Relaxed structures: ZnSnO3

In ZnSnO3, every O atom was replaced by S or Se. Each began in the structure of ZnSnO3, and the atoms and the lattice relaxed within its symmetry.

ZnSnO3 (R-3), relaxed in BLYP (SIESTA):
{"group": "R-3", "cell": {"a": 5.467, "c": 14.46}, "sites": [["O", "18f", 0.0067, 0.7025, 0.2512], ["Sn", "6c", 0, 0, 0.3514], ["Zn", "6c", 0, 0, 0.1334]]}

ZnSnS3 (R-3), relaxed in PBEsol (VASP):
{"group": "R-3", "cell": {"a": 6.346, "c": 18.27}, "sites": [["S", "18f", 0.0072, 0.6474, 0.9156], ["Sn", "6c", 0, 0, 0.3364], ["Zn", "6c", 0, 0, 0.0822]]}

ZnSnS3 (R-3), relaxed in HSE06 (VASP):
{"group": "R-3", "cell": {"a": 6.372, "c": 19.743}, "sites": [["S", "18f", 0.0031, 0.3592, 0.9229], ["Sn", "6c", 0, 0, 0.3346], ["Zn", "6c", 0, 0, 0.0772]]}

ZnSnSe3 (R-3), relaxed in PBEsol (VASP):
{"group": "R-3", "cell": {"a": 6.66, "c": 19.119}, "sites": [["Se", "18f", 0.0071, 0.3608, 0.9134], ["Sn", "6c", 0, 0, 0.336], ["Zn", "6c", 0, 0, 0.0784]]}

ZnSnSe3 (R-3), relaxed in HSE06 (VASP) (doubtful: it relaxed to a cell whose proportions differ from the given one's by over 8%):
{"group": "R-3", "cell": {"a": 6.681, "c": 20.774}, "sites": [["Se", "18f", 0.0025, 0.3602, 0.9212], ["Sn", "6c", 0, 0, 0.3342], ["Zn", "6c", 0, 0, 0.0742]]}
